Relaxed structures: Zn3S2Te

The amount of I in Zn3S2Te was varied, by putting it in place of one S atom (site 1 of 2) in cells of 54, 24 and 12 atoms. In each cell the atoms and the lattice relaxed.

Zn3S2Te (P3m1), relaxed in PBEsol+U (Quantum ESPRESSO):
{"group": "P3m1", "cell": {"a": 3.972, "c": 9.752}, "sites": [["S", "1b", "1/3", "2/3", 0.0941], ["S", "1c", "2/3", "1/3", 0.4036], ["Te", "1a", 0, 0, 0.7542], ["Zn", "1a", 0, 0, 0.0235], ["Zn", "1b", "1/3", "2/3", 0.3338], ["Zn", "1c", "2/3", "1/3", 0.6408]]}

Zn3S2Te (P3m1), relaxed in revTPSS (VASP):
{"group": "P3m1", "cell": {"a": 3.972, "c": 9.742}, "sites": [["S", "1b", "1/3", "2/3", 0.0938], ["S", "1c", "2/3", "1/3", 0.4039], ["Te", "1a", 0, 0, 0.7541], ["Zn", "1a", 0, 0, 0.0228], ["Zn", "1b", "1/3", "2/3", 0.3341], ["Zn", "1c", "2/3", "1/3", 0.6414]]}

Zn3S2Te (P3m1), relaxed in HISS (our DFT code):
{"group": "P3m1", "cell": {"a": 3.983, "c": 9.778}, "sites": [["S", "1b", "1/3", "2/3", 0.0943], ["S", "1c", "2/3", "1/3", 0.4044], ["Te", "1a", 0, 0, 0.7535], ["Zn", "1a", 0, 0, 0.023], ["Zn", "1b", "1/3", "2/3", 0.3335], ["Zn", "1c", "2/3", "1/3", 0.6413]]}

Zn3S2Te (P3m1), relaxed in HSE06 (VASP):
{"group": "P3m1", "cell": {"a": 4.0, "c": 9.819}, "sites": [["S", "1b", "1/3", "2/3", 0.0941], ["S", "1c", "2/3", "1/3", 0.4043], ["Te", "1a", 0, 0, 0.7538], ["Zn", "1a", 0, 0, 0.023], ["Zn", "1b", "1/3", "2/3", 0.3335], ["Zn", "1c", "2/3", "1/3", 0.6414]]}

Zn3S2Te (P3m1), relaxed in LDA (CP2K):
{"group": "P3m1", "cell": {"a": 3.926, "c": 9.631}, "sites": [["S", "1b", "1/3", "2/3", 0.0942], ["S", "1c", "2/3", "1/3", 0.4034], ["Te", "1a", 0, 0, 0.7541], ["Zn", "1a", 0, 0, 0.0241], ["Zn", "1b", "1/3", "2/3", 0.3339], ["Zn", "1c", "2/3", "1/3", 0.6402]]}

I substituting for S (site 1 of 2) in Zn3S2Te (P3m1), 5.56% I, relaxed in r2SCAN (our DFT code):
{"group": "R3m", "cell": {"a": 12.091, "c": 29.468}, "sites": [["I", "3a", 0, 0, 0.0863], ["S", "3a", 0, 0, 0.4208], ["S", "3a", 0, 0, 0.7544], ["S", "9b", 0.2216, 0.4432, 0.8584], ["S", "9b", 0.2217, 0.1108, 0.5245], ["S", "9b", 0.2218, 0.1109, 0.858], ["S", "18c", 0.0004, 0.3381, 0.0874], ["Te", "9b", 0.1031, 0.5516, 0.6372], ["Te", "9b", 0.1107, 0.2213, 0.6379], ["Te", "9b", 0.1108, 0.2217, 0.3046], ["Zn", "3a", 0, 0, 0.3418], ["Zn", "3a", 0, 0, 0.6755], ["Zn", "3a", 0, 0, 0.9939], ["Zn", "9b", 0.1088, 0.5544, 0.8808], ["Zn", "9b", 0.1106, 0.5553, 0.2141], ["Zn", "9b", 0.1107, 0.2214, 0.8808], ["Zn", "9b", 0.2031, 0.4061, 0.7813], ["Zn", "9b", 0.2198, 0.1099, 0.4452], ["Zn", "9b", 0.2205, 0.1103, 0.7783], ["Zn", "18c", 0.0032, 0.3356, 0.3417]]}

I substituting for S (site 1 of 2) in Zn3S2Te (P3m1), 5.56% I, relaxed in PBEsol (our DFT code):
{"group": "R3m", "cell": {"a": 11.998, "c": 29.258}, "sites": [["I", "3a", 0, 0, 0.9137], ["S", "3a", 0, 0, 0.2454], ["S", "3a", 0, 0, 0.5791], ["S", "9b", 0.1103, 0.5551, 0.4748], ["S", "9b", 0.1108, 0.2216, 0.4754], ["S", "9b", 0.1109, 0.2218, 0.1419], ["S", "18c", 0.005, 0.3341, 0.2458], ["Te", "9b", 0.2179, 0.4358, 0.6963], ["Te", "9b", 0.2212, 0.1106, 0.3623], ["Te", "9b", 0.2216, 0.1108, 0.6956], ["Zn", "3a", 0, 0, 0.0059], ["Zn", "3a", 0, 0, 0.3243], ["Zn", "3a", 0, 0, 0.658], ["Zn", "9b", 0.0745, 0.5372, 0.5523], ["Zn", "9b", 0.1099, 0.2199, 0.5549], ["Zn", "9b", 0.1102, 0.2205, 0.2217], ["Zn", "9b", 0.2211, 0.4422, 0.4527], ["Zn", "9b", 0.2216, 0.1108, 0.1193], ["Zn", "9b", 0.222, 0.444, 0.1194], ["Zn", "18c", 0.001, 0.331, 0.3248]]}

I substituting for S (site 1 of 2) in Zn3S2Te (P3m1), 5.56% I, relaxed in HSE06 (VASP):
{"group": "R3m", "cell": {"a": 12.162, "c": 29.529}, "sites": [["I", "3a", 0, 0, 0.2466], ["S", "3a", 0, 0, 0.5787], ["S", "3a", 0, 0, 0.9125], ["S", "9b", 0.1098, 0.5549, 0.8082], ["S", "9b", 0.1108, 0.2216, 0.8087], ["S", "9b", 0.1109, 0.2218, 0.4751], ["S", "18c", 0.0048, 0.3337, 0.5791], ["Te", "9b", 0.2183, 0.4366, 0.0292], ["Te", "9b", 0.2213, 0.1106, 0.6955], ["Te", "9b", 0.2217, 0.1108, 0.0289], ["Zn", "3a", 0, 0, 0.3392], ["Zn", "3a", 0, 0, 0.6579], ["Zn", "3a", 0, 0, 0.9917], ["Zn", "9b", 0.0741, 0.537, 0.8857], ["Zn", "9b", 0.1098, 0.2197, 0.8885], ["Zn", "9b", 0.1103, 0.2205, 0.5551], ["Zn", "9b", 0.2211, 0.4421, 0.7862], ["Zn", "9b", 0.2215, 0.1107, 0.4524], ["Zn", "9b", 0.222, 0.444, 0.4527], ["Zn", "18c", 0.0011, 0.331, 0.6584]]}

I substituting for S (site 1 of 2) in Zn3S2Te (P3m1), 5.56% I, relaxed in LDA (CP2K):
{"group": "R3m", "cell": {"a": 11.906, "c": 28.99}, "sites": [["I", "3a", 0, 0, 0.9133], ["S", "3a", 0, 0, 0.2452], ["S", "3a", 0, 0, 0.5789], ["S", "9b", 0.1103, 0.5551, 0.4747], ["S", "9b", 0.1108, 0.2216, 0.4754], ["S", "9b", 0.1109, 0.2219, 0.1419], ["S", "18c", 0.0053, 0.3343, 0.2456], ["Te", "9b", 0.218, 0.4359, 0.6964], ["Te", "9b", 0.2213, 0.1106, 0.3624], ["Te", "9b", 0.2216, 0.1108, 0.6957], ["Zn", "3a", 0, 0, 0.0056], ["Zn", "3a", 0, 0, 0.3242], ["Zn", "3a", 0, 0, 0.6579], ["Zn", "9b", 0.0745, 0.5373, 0.5523], ["Zn", "9b", 0.11, 0.2199, 0.555], ["Zn", "9b", 0.1102, 0.2204, 0.2218], ["Zn", "9b", 0.2212, 0.4423, 0.4529], ["Zn", "9b", 0.2215, 0.1108, 0.1196], ["Zn", "9b", 0.222, 0.444, 0.1196], ["Zn", "18c", 0.0009, 0.3311, 0.3247]]}

I substituting for S (site 1 of 2) in Zn3S2Te (P3m1), 12.5% I, relaxed in r2SCAN (our DFT code):
{"group": "P3m1", "cell": {"a": 8.153, "c": 9.86}, "sites": [["I", "1a", 0, 0, 0.4054], ["S", "1b", "1/3", "2/3", 0.0975], ["S", "3d", 0.003, 0.5015, 0.4053], ["S", "3d", 0.3354, 0.1677, 0.087], ["Te", "1c", "2/3", "1/3", 0.7482], ["Te", "3d", 0.1716, 0.3433, 0.7569], ["Zn", "1a", 0, 0, 0.6835], ["Zn", "1b", "1/3", "2/3", 0.3353], ["Zn", "1c", "2/3", "1/3", 0.0186], ["Zn", "3d", 0.1686, 0.3372, 0.0284], ["Zn", "3d", 0.3939, 0.1969, 0.3174], ["Zn", "3d", 0.5007, 0.0014, 0.6422]]}

I substituting for S (site 1 of 2) in Zn3S2Te (P3m1), 12.5% I, relaxed in PBEsol (our DFT code):
{"group": "P3m1", "cell": {"a": 8.089, "c": 9.795}, "sites": [["I", "1a", 0, 0, 0.4053], ["S", "1b", "1/3", "2/3", 0.097], ["S", "3d", 0.0032, 0.5016, 0.405], ["S", "3d", 0.3347, 0.1674, 0.0866], ["Te", "1c", "2/3", "1/3", 0.7497], ["Te", "3d", 0.1721, 0.3441, 0.7572], ["Zn", "1a", 0, 0, 0.6829], ["Zn", "1b", "1/3", "2/3", 0.335], ["Zn", "1c", "2/3", "1/3", 0.0201], ["Zn", "3d", 0.1686, 0.3372, 0.0283], ["Zn", "3d", 0.3906, 0.1953, 0.318], ["Zn", "3d", 0.5011, 0.0021, 0.6416]]}

I substituting for S (site 1 of 2) in Zn3S2Te (P3m1), 12.5% I, relaxed in HSE06 (VASP):
{"group": "P3m1", "cell": {"a": 8.192, "c": 9.922}, "sites": [["I", "1a", 0, 0, 0.4054], ["S", "1b", "1/3", "2/3", 0.0977], ["S", "3d", 0.0039, 0.502, 0.4059], ["S", "3d", 0.3348, 0.1674, 0.0874], ["Te", "1c", "2/3", "1/3", 0.7491], ["Te", "3d", 0.1715, 0.3429, 0.7567], ["Zn", "1a", 0, 0, 0.6819], ["Zn", "1b", "1/3", "2/3", 0.3359], ["Zn", "1c", "2/3", "1/3", 0.0192], ["Zn", "3d", 0.1688, 0.3375, 0.0272], ["Zn", "3d", 0.3974, 0.1987, 0.3172], ["Zn", "3d", 0.5009, 0.0018, 0.6426]]}

I substituting for S (site 1 of 2) in Zn3S2Te (P3m1), 12.5% I, relaxed in LDA (CP2K):
{"group": "P3m1", "cell": {"a": 8.025, "c": 9.709}, "sites": [["I", "1a", 0, 0, 0.4041], ["S", "1b", "1/3", "2/3", 0.0971], ["S", "3d", 0.0036, 0.5018, 0.4048], ["S", "3d", 0.335, 0.1675, 0.0864], ["Te", "1c", "2/3", "1/3", 0.7494], ["Te", "3d", 0.1719, 0.3438, 0.7575], ["Zn", "1a", 0, 0, 0.6818], ["Zn", "1b", "1/3", "2/3", 0.3352], ["Zn", "1c", "2/3", "1/3", 0.02], ["Zn", "3d", 0.1685, 0.3369, 0.0291], ["Zn", "3d", 0.3909, 0.1955, 0.318], ["Zn", "3d", 0.5009, 0.0018, 0.6416]]}

I substituting for S (site 1 of 2) in Zn3S2Te (P3m1), 25% I, spin-polarized, relaxed in r2SCAN (our DFT code):
12
Lattice="2.0242 -3.506 0 -4.0484 0 0 0 0 -20.9882" pbc="T T T"
Zn 0 0 -20.738
Te 0 0 -18.097
Zn 0 -2.337 -17.043
S 0 -2.337 -14.715
Zn -2.024 -1.169 -14.062
S -2.024 -1.169 -11.712
Zn 0 0 -11.062
Te 0 0 -8.402
Zn 0 -2.337 -7.374
I 0 -2.337 -4.718
Zn -2.024 -1.169 -2.842
S -2.024 -1.169 -0.412

I substituting for S (site 1 of 2) in Zn3S2Te (P3m1), 25% I, spin-polarized, relaxed in PBEsol (our DFT code):
12
Lattice="2.0099 -3.4813 0 -4.0198 0 0 0 0 -20.7569" pbc="T T T"
Zn 0 0 -20.547
Te 0 0 -17.929
Zn 0 -2.321 -16.866
S 0 -2.321 -14.556
Zn -2.01 -1.16 -13.911
S -2.01 -1.16 -11.57
Zn 0 0 -10.943
Te 0 0 -8.285
Zn 0 -2.321 -7.258
I 0 -2.321 -4.579
Zn -2.01 -1.16 -2.826
S -2.01 -1.16 -0.46

I substituting for S (site 1 of 2) in Zn3S2Te (P3m1), 25% I, spin-polarized, relaxed in PBEsol+U (Quantum ESPRESSO):
12
Lattice="2.017 -3.4935 0 -4.0339 0 0 0 0 -20.828" pbc="T T T"
Zn 0 0 -20.621
Te 0 0 -17.993
Zn 0 -2.329 -16.926
S 0 -2.329 -14.603
Zn -2.017 -1.164 -13.957
S -2.017 -1.164 -11.607
Zn 0 0 -10.978
Te 0 0 -8.312
Zn 0 -2.329 -7.277
I 0 -2.329 -4.59
Zn -2.017 -1.164 -2.847
S -2.017 -1.164 -0.466

I substituting for S (site 1 of 2) in Zn3S2Te (P3m1), 25% I, spin-polarized, relaxed in revTPSS (VASP):
12
Lattice="2.0124 -3.4856 0 -4.0248 0 0 0 0 -20.9119" pbc="T T T"
Zn 0 0 -20.669
Te 0 0 -18.046
Zn 0 -2.324 -16.985
S 0 -2.324 -14.66
Zn -2.012 -1.162 -14.014
S -2.012 -1.162 -11.661
Zn 0 0 -11.019
Te 0 0 -8.37
Zn 0 -2.324 -7.338
I 0 -2.324 -4.686
Zn -2.012 -1.162 -2.83
S -2.012 -1.162 -0.423

I substituting for S (site 1 of 2) in Zn3S2Te (P3m1), 25% I, spin-polarized, relaxed in LDA (CP2K) (doubtful):
12
Lattice="1.994 -3.4537 0 -3.988 0 0 0 0 -20.5637" pbc="T T T"
Zn 0 0 -20.367
Te 0 0 -17.768
Zn 0 -2.302 -16.71
S 0 -2.302 -14.419
Zn -1.994 -1.151 -13.786
S -1.994 -1.151 -11.465
Zn 0 0 -10.849
Te 0 0 -8.205
Zn 0 -2.302 -7.183
I 0 -2.302 -4.509
Zn -1.994 -1.151 -2.801
S -1.994 -1.151 -0.46
